Relaxed structures: Ga3AsSb2

In Ga3AsSb2, every Ga atom was replaced by B, Al or In. Each began in the structure of Ga3AsSb2, and the atoms and the lattice relaxed within its symmetry.

Ga3AsSb2 (P3m1), relaxed in PBEsol:
{"group": "P3m1", "cell": {"a": 4.206, "c": 20.802}, "sites": [["As", "1a", 0, 0, 0.631], ["As", "1c", "2/3", "1/3", 0.7857], ["Ga", "1a", 0, 0, 0.1672], ["Ga", "1a", 0, 0, 0.5128], ["Ga", "1a", 0, 0, 0.8208], ["Ga", "1c", "2/3", "1/3", 0.3401], ["Ga", "1c", "2/3", "1/3", 0.6666], ["Ga", "1c", "2/3", "1/3", 0.9943], ["Sb", "1a", 0, 0, 0.2942], ["Sb", "1a", 0, 0, 0.9489], ["Sb", "1c", "2/3", "1/3", 0.1215], ["Sb", "1c", "2/3", "1/3", 0.4667]]}

B3AsSb2 (P3m1), relaxed in PBEsol:
{"group": "P3m1", "cell": {"a": 3.576, "c": 17.731}, "sites": [["As", "1a", 0, 0, 0.629], ["As", "1c", "2/3", "1/3", 0.7846], ["B", "1a", 0, 0, 0.1673], ["B", "1a", 0, 0, 0.5121], ["B", "1a", 0, 0, 0.8216], ["B", "1c", "2/3", "1/3", 0.3394], ["B", "1c", "2/3", "1/3", 0.6666], ["B", "1c", "2/3", "1/3", 0.9951], ["Sb", "1a", 0, 0, 0.2946], ["Sb", "1a", 0, 0, 0.9503], ["Sb", "1c", "2/3", "1/3", 0.1225], ["Sb", "1c", "2/3", "1/3", 0.4667]]}

In3AsSb2 (P3m1), relaxed in PBEsol (doubtful):
{"group": "P3m1", "cell": {"a": 4.502, "c": 22.194}, "sites": [["As", "1a", 0, 0, 0.632], ["As", "1c", "2/3", "1/3", 0.7864], ["In", "1a", 0, 0, 0.1671], ["In", "1a", 0, 0, 0.5131], ["In", "1a", 0, 0, 0.8202], ["In", "1c", "2/3", "1/3", 0.3402], ["In", "1c", "2/3", "1/3", 0.6665], ["In", "1c", "2/3", "1/3", 0.9939], ["Sb", "1a", 0, 0, 0.294], ["Sb", "1a", 0, 0, 0.9484], ["Sb", "1c", "2/3", "1/3", 0.1212], ["Sb", "1c", "2/3", "1/3", 0.4668]]}

In3AsSb2 (P3m1), held on the lattice of Ga3AsSb2, relaxed in PBEsol:
{"group": "P3m1", "cell": {"a": 4.206, "c": 20.802}, "sites": [["As", "1a", 0, 0, 0.6344], ["As", "1c", "2/3", "1/3", 0.787], ["In", "1a", 0, 0, 0.1674], ["In", "1a", 0, 0, 0.515], ["In", "1a", 0, 0, 0.8185], ["In", "1c", "2/3", "1/3", 0.3411], ["In", "1c", "2/3", "1/3", 0.6664], ["In", "1c", "2/3", "1/3", 0.9935], ["Sb", "1a", 0, 0, 0.2935], ["Sb", "1a", 0, 0, 0.946], ["Sb", "1c", "2/3", "1/3", 0.1198], ["Sb", "1c", "2/3", "1/3", 0.4671]]}
